Relaxed structures: ScCu3Se3

One point defect at a time was put into ScCu3Se3: Sc vacancy; Se interstitial. The perfect cell has 28 atoms. Its lattice was held, and the atoms relaxed.

ScCu3Se3 (R-3), relaxed in PBEsol (Quantum ESPRESSO):
{"group": "R-3", "cell": {"a": 6.728, "c": 18.934}, "sites": [["Cu", "18f", 0.002, 0.6476, 0.3731], ["Sc", "6c", 0, 0, 0.1673], ["Se", "18f", 0.0002, 0.3215, 0.423]]}

A neutral Sc vacancy in ScCu3Se3 (R-3), 28-atom cell, relaxed in PBEsol (Quantum ESPRESSO):
{"group": "R3", "cell": {"a": 6.728, "c": 37.868}, "sites": [["Cu", "9b", 0.0006, 0.6506, 0.6852], ["Cu", "9b", 0.0013, 0.6826, 0.5226], ["Cu", "9b", 0.0182, 0.3511, 0.3111], ["Cu", "9b", 0.0194, 0.3363, 0.1479], ["Sc", "3a", 0, 0, 0.0831], ["Sc", "3a", 0, 0, 0.4169], ["Sc", "3a", 0, 0, 0.5837], ["Se", "9b", 0.0001, 0.6579, 0.6216], ["Se", "9b", 0.0005, 0.3427, 0.5449], ["Se", "9b", 0.0015, 0.6777, 0.7892], ["Se", "9b", 0.0078, 0.3408, 0.3775]]}

A neutral Se interstitial in ScCu3Se3 (R-3), 28-atom cell, relaxed in PBEsol (Quantum ESPRESSO):
29
Lattice="3.3641 5.8268 0 3.3641 -5.8268 0 0 -3.8845 -12.6228" pbc="T T T"
Cu 5.582 -2.062 -11.786
Cu 2.129 -3.815 -11.732
Cu 2.445 0.027 -11.748
Se 4.432 -3.952 -10.9
Se 1.103 -1.843 -10.915
Se 4.611 -0.054 -10.769
Sc 3.345 1.958 -9.57
Sc 3.312 -1.99 -9.425
Se 2.085 -3.92 -7.97
Se 5.666 -1.869 -8.009
Se 2.204 -0.024 -8.015
Cu 4.439 -3.828 -7.47
Cu 1.147 -1.946 -6.935
Cu 4.333 -0.145 -6.924
Cu 5.536 -2.382 -5.654
Cu 2.131 0.366 -5.646
Cu 4.367 1.9 -5.45
Se 3.54 -3.924 -5.158
Se 4.907 -0.323 -4.561
Se 1.54 -1.69 -4.537
Se 2.522 1.904 -3.783
Sc 3.836 -5.631 -3.134
Sc 3.84 -2.204 -3.144
Se 2.437 -3.895 -1.638
Se 2.581 -0.101 -1.48
Se 2.625 3.893 -1.531
Cu 4.855 -0.057 -0.716
Cu 1.305 1.936 -0.735
Cu 1.478 -1.974 -0.565
